Li2SnPbSe3 (Cm)

Li2SnPbSe3 was built from Li2Sn2Se3 (C2/m) by replacing 50% of the Sn by Pb in an ordered pattern.

We optimised the atoms and lattice with plane-wave HSE06 in our DFT code, keeping the symmetry. For comparison we relaxed it with r2SCAN (our DFT code) and the machine-learned potential PET-OMAD-S.

Computing times, on virtual CPUs of a shared AMD EPYC server
Method | k-points | One run
HSE06 (our DFT code) | 5×5×3 | 65 s on 2 CPUs
r2SCAN (our DFT code) | 7×7×5 | 86 s on 1 CPU
TPSS (VASP) | 7×7×5 | not given
MN15-L (VASP) | 7×7×5 | not given
B3PW91 (VASP) | 4×4×3 | not given
PET-OMAD-S | n/a | under 1 s on 1 CPU
One run is the wall time to compute the 7-atom cell from scratch, at fixed geometry with those k-points, plus any analysis of its bands, orbitals and charges, which differs between methods. Semilocal runs correct the energies, forces and stresses of HSE06 (our DFT code) for a coarse k-mesh, and a single run's time leaves them out.

Spin-orbit coupling is left out of the properties listed below, though the crystal holds Pb.

The crystal is monoclinic (Cm). Its primitive cell in JSON:
{"lattice_angstrom": [[6.8513, -2.1566, -0.0133], [6.8513, 2.1566, -0.0133], [-3.1467, 0.0, 6.027]], "species": ["Li", "Li", "Se", "Se", "Se", "Pb", "Sn"], "fractional": [[0.1934, 0.1934, 0.0598], [0.8045, 0.8045, 0.9343], [0.0014, 0.0014, 0.0091], [0.2178, 0.2178, 0.7068], [0.777, 0.777, 0.2871], [0.4092, 0.4092, 0.6531], [0.5966, 0.5966, 0.3498]]}

At 0 K, HSE06 finds a vibration that is very soft or unstable, though PBEsol in our DFT code finds no imaginary vibration at the zone centre.

Property | HSE06 | r2SCAN | PET-OMAD-S
Band gap (eV) | 0.92 | 0.61 | n/a
Formation energy (eV/atom) | −0.851 | −0.893 | −0.776
Volume per atom (Å³) | 25.42 | 25.20 | 24.18
Harmonic-mean electron mass (m_e) | n/a | 0.249 | n/a
Harmonic-mean hole mass (m_e) | n/a | 0.56 | n/a

In HSE06 the gap is indirect. LDA in the program VASP disagrees on the band gap, giving 0.00 eV. PBEsol in our DFT code disagrees on the band gap, giving 0.07 eV.